LuSc3HfN4 (Cm)

This crystal was modelled from Sc4HfN4 (I4/m) by replacing 25% of the Sc by Lu in an ordered pattern.

Method
We optimised the atoms and lattice with plane-wave r2SCAN in VASP, keeping the symmetry. For comparison we relaxed it with PBEsol (VASP) and the machine-learned potential PET-OMat-S.

Computing times, on virtual CPUs of a shared Intel Xeon server
Method | k-points | One run
r2SCAN (VASP) | 8×8×8 | 2.8 min on 12 CPUs
PBEsol (VASP) | 8×8×8 | 3.7 min on 4 CPUs
OFR2 (VASP) | 8×8×8 | 3.3 min on 6 CPUs
PET-OMat-S | n/a | under 1 s on 1 CPU
One run is the wall time to compute the 9-atom cell from scratch, at fixed geometry with those k-points, plus any analysis of its bands, orbitals and charges, which differs between methods.

The density of states is a broadened average over interpolated bands, and can be 20% or more from the value at the Fermi level itself. The k-mesh alone can make changes of about 3% in the density of states, so its trend here is hardly resolved.

Structure
data_LuSc3HfN4
_symmetry_space_group_name_H-M 'Cm'
_symmetry_Int_Tables_number 8
_cell_length_a 10.192
_cell_length_b 4.583
_cell_length_c 7.198
_cell_angle_alpha 90
_cell_angle_beta 134.65
_cell_angle_gamma 90
loop_
_atom_site_label
_atom_site_fract_x
_atom_site_fract_y
_atom_site_fract_z
N1 0.7098 0 0.6144
N2 0.2923 0 0.3929
N3 0.0924 0 0.7987
N4 0.9045 0 0.1957
Lu1 0.3941 0 0.2017
Sc1 0.6066 0 0.7953
Sc2 0.1879 0 0.579
Sc3 0.8129 0 0.4234
Hf1 0.9995 0 0.999

Properties
Property | Method and value
Formation energy (eV/atom) | r2SCAN gives −1.892, PBEsol gives −1.824, PET-OMat-S gives −1.714
Volume per atom (Å³) | r2SCAN gives 13.29, PBEsol gives 12.98, PET-OMat-S gives 13.37
Bulk modulus (GPa) | PET-OMat-S gives 152
Density of states within 0.4 eV of E_F (states/eV per atom) | r2SCAN gives 0.32, PBEsol gives 0.31

It has no band gap in r2SCAN, and the states at the Fermi level are mainly Sc d and Hf d.

Stability
At 0 K, PET-OMat-S finds no imaginary vibration in a supercell of 72 atoms. Its r2SCAN energy of mixing from Sc4HfN4 and Lu4HfN4 in the I4/m structure is +12 meV/atom.